Relaxed structures: Ga2AsSb

A uniaxial stress strained Ga2AsSb along [0001]. Positive strain is tensile. Indices refer to the conventional cell of the ordered crystal (R3m). On the cubic axes of the simpler crystal in which As and Sb aren't told apart, [0001] is of the type <111>. The atoms and the rest of the lattice relaxed, so that the only stress is the imposed one.

Ga2AsSb (R3m), -0.5% uniaxial strain along [0001], relaxed in PBEsol (VASP):
{"group": "R3m", "cell": {"a": 4.172, "c": 20.335}, "sites": [["As", "3a", 0, 0, 0.8749], ["Ga", "3a", 0, 0, 0.5049], ["Ga", "3a", 0, 0, 0.9951], ["Sb", "3a", 0, 0, 0.3751]]}

Ga2AsSb (R3m), -1% uniaxial strain along [0001], relaxed in PBEsol (VASP):
{"group": "R3m", "cell": {"a": 4.176, "c": 20.232}, "sites": [["As", "3a", 0, 0, 0.8747], ["Ga", "3a", 0, 0, 0.5051], ["Ga", "3a", 0, 0, 0.9952], ["Sb", "3a", 0, 0, 0.375]]}

Ga2AsSb (R3m), -1.5% uniaxial strain along [0001], relaxed in PBEsol (VASP):
{"group": "R3m", "cell": {"a": 4.181, "c": 20.13}, "sites": [["As", "3a", 0, 0, 0.1255], ["Ga", "3a", 0, 0, 0.0046], ["Ga", "3a", 0, 0, 0.4948], ["Sb", "3a", 0, 0, 0.6251]]}

Ga2AsSb (R3m), -1.5% uniaxial strain along [0001], other dimensions held, relaxed in PBEsol (VASP):
{"group": "R3m", "cell": {"a": 4.168, "c": 20.13}, "sites": [["As", "3a", 0, 0, 0.1254], ["Ga", "3a", 0, 0, 0.0047], ["Ga", "3a", 0, 0, 0.4948], ["Sb", "3a", 0, 0, 0.625]]}
